Crystal record: AgSi2AsP2 (Cc)

AgSi2AsP2 was built from AgGe2As3 (Cc) by replacing Ge by Si, then replacing 66.7% of the As by Bi in an ordered pattern, then replacing Bi by P.

Method
VASP relaxed the cell in r2SCAN, with PBE PAW potentials (Si, P, As, Ag), a 450 eV cutoff, Gaussian smearing of 0.1 eV. That geometry also served for the hybrid HSE06 (VASP). A copy was also relaxed with PBEsol (VASP).

Computing times, on virtual CPUs of a shared Intel Xeon server
Method | k-points | One run
r2SCAN (VASP) | 5×5×4 | not given
r2SCAN (GPAW) | 5×5×4 | 6.6 min on 6 CPUs
PBEsol (VASP) | 5×5×4 | not given
HSE06 (VASP) | 3×3×3 | not given
One run is the wall time to compute the 12-atom cell from scratch, at fixed geometry with those k-points, plus any analysis of its bands, orbitals and charges, which differs between methods.

The formation energy's elemental references include orthorhombic P.

Properties
Property | r2SCAN | HSE06 | PBEsol
Band gap (eV) | 0.59 | 1.01 | 0.34
Formation energy (eV/atom) | −0.118 | n/a | −0.083
Volume per atom (Å³) | 20.24 | n/a | 20.05
Harmonic-mean electron mass (m_e) | 0.284 | n/a | 0.262
Harmonic-mean hole mass (m_e) | 0.28 | n/a | 0.22

In r2SCAN the gap is indirect; the valence edge is mainly P p and Ag d.

Stability
At 0 K, the machine-learned potential PET-OMat-S finds no imaginary vibration at the zone centre.

Structure
The crystal is monoclinic (Cc). Its primitive cell in POSCAR format:
AgSi2AsP2
1.0
3.3315 -5.8257 0.0118
3.3315 5.8257 0.0118
-2.0234 0 6.2506
Si P As Ag
4 4 2 2
Direct
0.7567 0.2722 0.4959
0.2722 0.7567 0.9959
0.3951 0.5607 0.5009
0.5607 0.3951 0.0009
0.676 0.5267 0.3676
0.5267 0.676 0.8676
0.0308 0.2378 0.3789
0.2378 0.0308 0.8789
0.877 0.3895 0.8793
0.3895 0.877 0.3793
0.9175 0.053 0.9929
0.053 0.9175 0.4929